Computed properties of Sn4C3Ge (P3m1)

This crystal was built from Si4C3Ge (P3m1; itself made from SiC by substitution) by replacing Si by Sn.

How was it computed?
We optimised the atoms and lattice with plane-wave rev-vdW-DF2 in VASP, keeping the symmetry. For comparison we relaxed it with LDA (GPAW).

Computing times, on virtual CPUs of a shared server
Method | k-points | One run
rev-vdW-DF2 (VASP) | 11×11×2 | not given
LDA (GPAW) | 11×11×2 | 1.8 min on 2 CPUs
r2SCAN (GPAW) | 11×11×2 | 3.1 min on 4 CPUs
One run is the wall time to compute the 8-atom cell from scratch, at fixed geometry with those k-points, plus any analysis of its bands, orbitals and charges, which differs between methods.

The cell's proportions changed by 25% as it relaxed. The density of states is a broadened average over interpolated bands, and can be 20% or more from the value at the Fermi level itself. The formation energy's elemental references include diamond-cubic C.

Where are the atoms?
Trigonal, P3m1 (No. 156), with a = 3.724 Å, c = 12.669 Å
C 1c (2/3, 1/3, 0.7285), 1b (1/3, 2/3, 0.2714), 1a (0, 0, 0.5007)
Sn 1c (2/3, 1/3, 0.9027), 1b (1/3, 2/3, 0.4471), 1a (0, 0, 0.6749), 1a (0, 0, 0.2182)
Ge 1a (0, 0, 0.0084)

What does the calculation predict?
Method | Formation energy (eV/atom) | Volume per atom (Å³) | Density of states at E_F (states/eV per atom)
rev-vdW-DF2 | 0.752 | 19.02 | 0.22
LDA | 0.768 | 17.95 | 0.23

It has no band gap in rev-vdW-DF2.

What is known of its stability?
In rev-vdW-DF2 it is unstable against its elements.